Orthorhombic ZrGeH3 from first principles

ZrGeH3 was derived from ZrSnH3 (Cmcm; itself made from ZrCoH3 by substitution) by replacing Sn by Pb, then replacing Pb by Ge.

How was it computed?
Quantum ESPRESSO relaxed the cell in PBE, with GBRV 1.5 ultrasoft PBE pseudopotentials, cutoffs of 40 Ry for the orbitals and 320 Ry for the density, and Gaussian smearing of 0.1 eV. A copy was also relaxed with the machine-learned potential PET-OMat-S.

Computing times, on virtual CPUs of a shared server
Method | k-points | One run
PBE (Quantum ESPRESSO) | 8×8×5 | 1.8 min on 2 CPUs
PET-OMat-S | n/a | under 1 s on 1 CPU
One run is the wall time to compute the 10-atom cell from scratch, at fixed geometry with those k-points, plus any analysis of its bands, orbitals and charges, which differs between methods.

The density of states is a broadened average over interpolated bands, and can be 20% or more from the value at the Fermi level itself.

Where are the atoms?
data_ZrGeH3
_symmetry_space_group_name_H-M 'Cmcm'
_symmetry_Int_Tables_number 63
_cell_length_a 3.605
_cell_length_b 10.382
_cell_length_c 5.544
_cell_angle_alpha 90
_cell_angle_beta 90
_cell_angle_gamma 90
loop_
_atom_site_label
_atom_site_fract_x
_atom_site_fract_y
_atom_site_fract_z
H1 0 0.5716 0.25
H2 0 0.3142 0.0768
Zr1 0 0.2318 0.75
Ge1 0 0.044 0.25

What does the calculation predict?
Property | PBE | PET-OMat-S
Formation energy (eV/atom) | −0.252 | −0.255
Volume per atom (Å³) | 10.38 | 10.39
Density of states at E_F (states/eV per atom) | 0.15 | n/a

It has no band gap in PBE, and the states at the Fermi level are mainly Zr d and Ge p.

What is known of its stability?
At 0 K, PET-OMat-S finds it unstable, with imaginary vibration at the zone centre (down to 194i cm⁻¹).